Orthorhombic Pd6Li6Zn2SnGe from first principles

This crystal was derived from Pt3Cd3ZnSn (Pmm2; itself made from Ag3Sn by substitution) by replacing Cd by Li, then replacing 50% of the Sn by Ge in an ordered pattern, then replacing Pt by Pd.

Method
LDA: plane-wave DFT (VASP), gave the structure
PET-OMat-S: machine-learned potential, relaxed for itself

Computing times, on virtual CPUs of a shared server
Method | k-points | One run
LDA (VASP) | 5×5×5 | 2.8 min on 4 CPUs
PET-OMat-S | n/a | under 1 s on 1 CPU
One run is the wall time to compute the 16-atom cell from scratch, at fixed geometry with those k-points, plus any analysis of its bands, orbitals and charges, which differs between methods.

The density of states is a broadened average over interpolated bands, and can be 20% or more from the value at the Fermi level itself.

Structure
data_Pd6Li6Zn2SnGe
_symmetry_space_group_name_H-M 'Fmm2'
_symmetry_Int_Tables_number 42
_cell_length_a 8.48
_cell_length_b 11.067
_cell_length_c 9.359
_cell_angle_alpha 90
_cell_angle_beta 90
_cell_angle_gamma 90
loop_
_atom_site_label
_atom_site_fract_x
_atom_site_fract_y
_atom_site_fract_z
Zn1 0.25 0.25 0.341
Li1 0 0.2504 0.1525
Li2 0 0.3769 0.4125
Li3 0 0.1151 0.4202
Ge1 0 0 0.6654
Sn1 0 0 0.1619
Pd1 0.2596 0 0.3373
Pd2 0.2589 0.1283 0.0864

Properties
Method | Formation energy (eV/atom) | Volume per atom (Å³) | Bulk modulus (GPa) | Density of states within 0.4 eV of E_F (states/eV per atom)
LDA | −0.460 | 13.72 | n/a | 0.39
PET-OMat-S | −0.459 | 14.87 | 83 | n/a

It has no band gap in LDA.

Stability
At 0 K, PET-OMat-S finds no imaginary vibration in a supercell of 64 atoms.